Relaxed structures: Sc6RuP2

In Sc6RuP2, one Sc atom in 18 (11-fold site) was replaced by Ti, Zr or Hf. All runs used one cell of 27 atoms, in which the atoms and the lattice relaxed.

Sc6RuP2 (P31m), relaxed in HSE06:
{"group": "P31m", "cell": {"a": 7.188, "c": 3.88}, "sites": [["P", "2b", "1/3", "2/3", 0.4996], ["Ru", "1a", 0, 0, 0.0001], ["Sc", "3c", 0, 0.2503, 0.5001], ["Sc", "3c", 0, 0.5946, 0.0002]]}

Sc6RuP2 (P31m), relaxed in HSE12s:
{"group": "P31m", "cell": {"a": 7.193, "c": 3.876}, "sites": [["P", "2b", "1/3", "2/3", 0.4996], ["Ru", "1a", 0, 0, 0], ["Sc", "3c", 0, 0.2506, 0.5001], ["Sc", "3c", 0, 0.5949, 0.0001]]}

Ti substituting for Sc (11-fold site) in Sc6RuP2 (P31m), 1 in 18, relaxed in r2SCAN:
27
Lattice="3.6222 -6.2739 -3.8379 -7.1367 0.0642 -3.8414 3.5127 6.2127 -3.8414" pbc="T T T"
Sc -0.889 1.54 -9.677
Sc -0.883 -1.596 -9.586
Sc 1.824 -0.033 -9.586
Sc -2.163 3.746 -7.854
Ru 0.083 -0.144 -7.662
Sc -2.849 -0.018 -7.687
Sc 1.44 2.459 -7.687
Ru -3.554 6.155 -7.681
Sc -2.028 -3.662 -7.641
Sc 1.512 -2.618 -7.56
Sc 4.185 -0.075 -7.641
P -3.593 -2.064 -5.855
Sc -0.944 1.636 -5.879
P 3.584 2.08 -5.855
P -3.595 2.119 -5.813
P -0.037 4.173 -5.813
Sc 2.687 -4.655 -5.56
P 0.05 -4.135 -5.624
P 3.556 -2.111 -5.624
Sc -0.85 -1.566 -5.625
Sc 1.781 -0.046 -5.625
Sc -2.961 0.099 -3.865
Sc 1.394 2.614 -3.865
Ti 1.51 -2.616 -3.776
Ru -0.208 0.36 -3.845
Sc -0.851 -1.556 -2.081
Sc 1.774 -0.041 -2.081

Ti substituting for Sc (11-fold site) in Sc6RuP2 (P31m), 1 in 18, relaxed in PBEsol:
27
Lattice="3.5865 -6.212 -3.7698 -7.0856 0.0486 -3.7669 3.5007 6.1606 -3.7669" pbc="T T T"
Sc -0.884 1.53 -9.508
Sc -0.881 -1.589 -9.393
Sc 1.817 -0.032 -9.393
Sc -2.126 3.682 -7.663
Sc -2.858 -0.004 -7.553
Sc 1.433 2.474 -7.553
Sc -2.006 -3.636 -7.501
Ru 0.042 -0.072 -7.523
Sc 4.152 -0.081 -7.501
Ru -3.507 6.074 -7.538
Sc 1.5 -2.599 -7.428
P -3.569 -2.055 -5.757
P 3.564 2.063 -5.757
Sc -0.935 1.619 -5.748
P -3.564 2.087 -5.688
P -0.026 4.13 -5.688
Sc 2.668 -4.621 -5.458
P 0.049 -4.095 -5.519
P 3.522 -2.09 -5.519
Sc -0.855 -1.553 -5.55
Sc 1.773 -0.036 -5.55
Sc -2.941 0.083 -3.777
Ru -0.162 0.281 -3.768
Sc 1.399 2.588 -3.777
Ti 1.495 -2.59 -3.747
Sc -0.855 -1.56 -2.023
Sc 1.778 -0.04 -2.023

Ti substituting for Sc (11-fold site) in Sc6RuP2 (P31m), 1 in 18, relaxed in HSE06:
27
Lattice="3.6296 -6.2866 -3.8569 -7.1059 0.0971 -3.8711 3.4689 6.2025 -3.8711" pbc="T T T"
Sc -0.874 -1.573 -9.659
Sc 1.799 -0.03 -9.659
Sc -0.903 1.564 -9.745
Sc -2.185 3.784 -7.921
Sc -2.013 -3.65 -7.697
Ru 0.136 -0.235 -7.695
Sc 4.168 -0.082 -7.697
Sc -2.784 -0.018 -7.721
Sc 1.408 2.402 -7.721
Ru -3.566 6.177 -7.734
Sc 1.515 -2.624 -7.614
P -3.593 -2.04 -5.916
Sc -0.943 1.634 -5.94
P -3.584 2.149 -5.877
P 3.563 2.092 -5.916
P -0.069 4.178 -5.877
Sc 2.694 -4.666 -5.593
P 0.073 -4.126 -5.625
P 3.536 -2.126 -5.625
Sc -0.847 -1.568 -5.624
Sc 1.782 -0.051 -5.624
Sc -2.951 0.14 -3.9
Ru -0.244 0.423 -3.88
Sc 1.355 2.625 -3.9
Ti 1.511 -2.617 -3.782
Sc -0.847 -1.539 -2.123
Sc 1.757 -0.036 -2.123

Ti substituting for Sc (11-fold site) in Sc6RuP2 (P31m), 1 in 18, relaxed in HSE12s:
27
Lattice="3.6261 -6.2806 -3.8578 -7.1116 0.0899 -3.8722 3.478 6.2038 -3.8722" pbc="T T T"
Sc -0.907 1.571 -9.752
Sc -0.878 -1.567 -9.662
Sc 1.796 -0.023 -9.662
Sc -2.183 3.781 -7.904
Sc -2.014 -3.65 -7.696
Ru 0.141 -0.245 -7.694
Sc 4.168 -0.081 -7.696
Sc -2.79 -0.014 -7.728
Sc 1.407 2.409 -7.728
Ru -3.553 6.155 -7.741
Sc 1.512 -2.619 -7.624
P -3.596 -2.042 -5.914
Sc -0.94 1.629 -5.938
P -3.583 2.143 -5.879
P 3.566 2.093 -5.914
P -0.064 4.175 -5.879
Sc 2.69 -4.66 -5.595
P 0.067 -4.124 -5.632
P 3.538 -2.12 -5.632
Sc -0.848 -1.566 -5.629
Sc 1.78 -0.048 -5.629
Sc -2.947 0.135 -3.9
Ru -0.245 0.425 -3.878
Sc 1.357 2.62 -3.9
Ti 1.51 -2.615 -3.79
Sc -0.852 -1.54 -2.118
Sc 1.759 -0.032 -2.118

Zr substituting for Sc (11-fold site) in Sc6RuP2 (P31m), 1 in 18, relaxed in r2SCAN:
27
Lattice="3.6207 -6.2713 -3.8555 -7.1668 0.0472 -3.8621 3.5425 6.2302 -3.8621" pbc="T T T"
Ru -0.005 0.009 -11.56
Sc -0.875 -1.595 -9.66
Sc 1.819 -0.04 -9.66
Sc -0.882 1.528 -9.613
Sc -2.175 3.767 -7.904
Sc -2.055 -3.673 -7.679
Ru 0.096 -0.165 -7.704
Sc -2.88 -0.05 -7.71
Sc 4.209 -0.057 -7.679
Sc 1.483 2.469 -7.71
Sc 1.504 -2.605 -7.616
Sc -0.952 1.648 -5.936
P -3.616 2.104 -5.857
P -0.014 4.184 -5.857
P -3.581 -2.063 -5.819
P 3.577 2.07 -5.819
Sc 2.687 -4.654 -5.669
P 0.019 -4.17 -5.7
P 3.602 -2.101 -5.7
Sc -0.853 -1.569 -5.66
Sc 1.785 -0.046 -5.66
Sc -2.957 0.093 -3.899
Ru -0.201 0.348 -3.893
Sc 1.398 2.607 -3.899
Zr 1.532 -2.654 -3.784
Sc -0.86 -1.542 -2.058
Sc 1.765 -0.026 -2.058

Zr substituting for Sc (11-fold site) in Sc6RuP2 (P31m), 1 in 18, relaxed in PBEsol:
27
Lattice="3.5883 -6.2151 -3.7861 -7.1116 0.039 -3.7885 3.522 6.1783 -3.7885" pbc="T T T"
Sc -0.877 -1.589 -9.471
Sc 1.815 -0.035 -9.471
Sc -0.878 1.521 -9.452
Sc -2.14 3.706 -7.711
Ru 0.063 -0.11 -7.562
Sc -2.886 -0.034 -7.577
Sc 1.472 2.483 -7.577
Ru -3.575 6.193 -7.563
Sc -2.038 -3.64 -7.542
Sc 1.494 -2.588 -7.49
Sc 4.172 -0.055 -7.542
Sc -0.938 1.625 -5.806
P -3.56 -2.051 -5.717
P -3.58 2.08 -5.736
P 3.556 2.058 -5.717
P -0.012 4.14 -5.736
Sc 2.667 -4.619 -5.565
P 0.021 -4.126 -5.596
P 3.563 -2.082 -5.596
Sc -0.86 -1.557 -5.586
Sc 1.778 -0.033 -5.586
Sc -2.937 0.079 -3.812
Ru -0.155 0.269 -3.812
Sc 1.4 2.583 -3.812
Zr 1.513 -2.62 -3.74
Sc -0.862 -1.542 -1.994
Sc 1.766 -0.024 -1.994

Zr substituting for Sc (11-fold site) in Sc6RuP2 (P31m), 1 in 18, relaxed in HSE06:
27
Lattice="3.6299 -6.2872 -3.8698 -7.1447 0.0755 -3.8844 3.507 6.2252 -3.8844" pbc="T T T"
Ru -0.017 0.03 -11.6
Sc -0.862 -1.58 -9.709
Sc 1.799 -0.043 -9.709
Sc -0.887 1.537 -9.647
Sc -2.201 3.812 -7.976
Sc -2.043 -3.678 -7.714
Ru 0.134 -0.233 -7.727
Sc -2.828 -0.068 -7.731
Sc 4.207 -0.069 -7.714
Sc 1.473 2.415 -7.731
Sc 1.508 -2.613 -7.642
Sc -0.957 1.657 -5.995
P -3.578 -2.044 -5.864
P -3.614 2.133 -5.912
P 3.559 2.077 -5.864
P -0.041 4.197 -5.912
Sc 2.702 -4.68 -5.694
P 0.042 -4.17 -5.703
P 3.59 -2.121 -5.703
Sc -0.848 -1.572 -5.652
Sc 1.785 -0.051 -5.652
Sc -2.95 0.136 -3.929
Ru -0.239 0.413 -3.928
Sc 1.358 2.623 -3.929
Zr 1.532 -2.653 -3.786
Sc -0.858 -1.527 -2.103
Sc 1.751 -0.02 -2.103

Zr substituting for Sc (11-fold site) in Sc6RuP2 (P31m), 1 in 18, relaxed in HSE12s:
27
Lattice="3.6276 -6.2832 -3.8678 -7.1532 0.0671 -3.8811 3.5185 6.2284 -3.8811" pbc="T T T"
Ru -0.026 0.044 -11.584
Sc -0.862 -1.582 -9.705
Sc 1.801 -0.045 -9.705
Sc -0.888 1.538 -9.631
Sc -2.199 3.809 -7.965
Sc -2.051 -3.682 -7.707
Ru 0.139 -0.241 -7.726
Sc -2.839 -0.075 -7.725
Sc 4.214 -0.065 -7.707
Sc 1.484 2.421 -7.725
Sc 1.505 -2.606 -7.646
Sc -0.956 1.657 -5.991
P -3.579 -2.049 -5.854
P -3.619 2.123 -5.911
P 3.564 2.075 -5.854
P -0.029 4.195 -5.911
Sc 2.699 -4.674 -5.696
P 0.036 -4.172 -5.702
P 3.596 -2.117 -5.702
Sc -0.849 -1.572 -5.652
Sc 1.786 -0.051 -5.652
Sc -2.945 0.132 -3.928
Ru -0.238 0.412 -3.926
Sc 1.358 2.617 -3.928
Zr 1.533 -2.655 -3.779
Sc -0.86 -1.526 -2.097
Sc 1.751 -0.018 -2.097

Hf substituting for Sc (11-fold site) in Sc6RuP2 (P31m), 1 in 18, relaxed in r2SCAN:
27
Lattice="3.6357 -6.2995 -3.8483 -7.1538 0.0686 -3.8495 3.5169 6.231 -3.8485" pbc="T T T"
Sc -0.891 1.524 -9.652
Sc -0.893 -1.609 -9.617
Sc 1.833 -0.042 -9.598
Sc -2.181 3.766 -7.866
Sc -2.053 -3.689 -7.663
Ru 0.055 -0.129 -7.696
Sc 4.208 -0.07 -7.655
Sc -2.878 -0.032 -7.712
Sc 1.449 2.475 -7.694
Ru -3.57 6.222 -7.675
Sc 1.5 -2.627 -7.573
Sc -0.961 1.642 -5.885
P -3.598 -2.069 -5.844
P -3.613 2.129 -5.818
P 3.573 2.075 -5.841
P -0.047 4.18 -5.813
P 0.045 -4.155 -5.654
P 3.561 -2.129 -5.664
Sc -0.87 -1.569 -5.67
Sc 1.772 -0.042 -5.676
Sc 2.704 -4.706 -5.625
Sc -2.964 0.088 -3.866
Ru -0.202 0.322 -3.87
Sc 1.386 2.596 -3.874
Hf 1.506 -2.627 -3.804
Sc -0.869 -1.553 -2.04
Sc 1.775 -0.033 -2.048

Hf substituting for Sc (11-fold site) in Sc6RuP2 (P31m), 1 in 18, relaxed in PBEsol:
27
Lattice="3.5952 -6.2269 -3.7793 -7.1053 0.0476 -3.7768 3.5114 6.1769 -3.7768" pbc="T T T"
Sc -0.888 1.521 -9.475
Sc -0.892 -1.596 -9.426
Sc 1.816 -0.033 -9.423
Sc -2.141 3.696 -7.668
Sc -2.896 -0.016 -7.568
Sc 1.448 2.494 -7.567
Sc -2.044 -3.653 -7.525
Sc 1.488 -2.594 -7.461
Ru 0.027 -0.063 -7.55
Sc 4.172 -0.064 -7.524
Ru -3.55 6.139 -7.539
Sc -0.943 1.617 -5.752
P -3.576 -2.055 -5.735
P -3.578 2.09 -5.694
P 3.554 2.062 -5.734
P -0.034 4.136 -5.694
P 0.036 -4.116 -5.569
P 3.533 -2.097 -5.571
Sc -0.876 -1.557 -5.602
Sc 1.772 -0.028 -5.601
Sc 2.678 -4.655 -5.544
Hf 1.487 -2.592 -3.757
Sc -2.942 0.065 -3.787
Ru -0.134 0.214 -3.794
Sc 1.4 2.572 -3.788
Sc -0.876 -1.556 -1.974
Sc 1.773 -0.027 -1.977

Hf substituting for Sc (11-fold site) in Sc6RuP2 (P31m), 1 in 18, relaxed in HSE06:
27
Lattice="3.6416 -6.3119 -3.8668 -7.1327 0.0918 -3.8749 3.4861 6.226 -3.8734" pbc="T T T"
Sc -0.875 -1.601 -9.679
Sc 1.815 -0.053 -9.666
Sc -0.89 1.525 -9.693
Sc -2.204 3.804 -7.956
Sc -2.048 -3.685 -7.708
Ru 0.104 -0.206 -7.737
Sc 4.202 -0.072 -7.701
Sc -2.823 -0.045 -7.737
Sc 1.434 2.417 -7.722
Ru -3.591 6.244 -7.715
Sc 1.501 -2.627 -7.598
P -3.588 -2.056 -5.889
Sc -0.969 1.655 -5.948
P -3.612 2.147 -5.881
P 3.557 2.074 -5.884
P -0.062 4.188 -5.875
Sc 2.713 -4.721 -5.65
P 0.06 -4.156 -5.659
P 3.554 -2.143 -5.665
Sc -0.864 -1.567 -5.663
Sc 1.77 -0.048 -5.667
Sc -2.958 0.13 -3.902
Ru -0.246 0.402 -3.907
Sc 1.348 2.612 -3.907
Hf 1.505 -2.627 -3.806
Sc -0.865 -1.537 -2.086
Sc 1.755 -0.029 -2.09

Hf substituting for Sc (11-fold site) in Sc6RuP2 (P31m), 1 in 18, relaxed in HSE12s:
27
Lattice="3.6379 -6.3071 -3.8648 -7.1408 0.0829 -3.8729 3.4973 6.2293 -3.8705" pbc="T T T"
Sc -0.877 -1.6 -9.684
Sc 1.818 -0.053 -9.652
Sc -0.89 1.524 -9.682
Sc -2.201 3.804 -7.947
Sc -2.05 -3.687 -7.703
Ru 0.097 -0.213 -7.735
Sc -2.835 -0.051 -7.741
Sc 4.206 -0.066 -7.691
Sc 1.442 2.429 -7.715
Ru -3.57 6.253 -7.705
Sc 1.493 -2.624 -7.599
P -3.591 -2.062 -5.88
Sc -0.97 1.651 -5.946
P -3.616 2.139 -5.884
P 3.561 2.073 -5.875
P -0.052 4.185 -5.87
Sc 2.708 -4.715 -5.65
P 0.054 -4.157 -5.657
P 3.557 -2.14 -5.671
Sc -0.87 -1.568 -5.661
Sc 1.766 -0.046 -5.671
Sc -2.959 0.125 -3.897
Ru -0.25 0.397 -3.903
Sc 1.348 2.603 -3.908
Hf 1.504 -2.626 -3.802
Sc -0.867 -1.534 -2.074
Sc 1.759 -0.026 -2.088
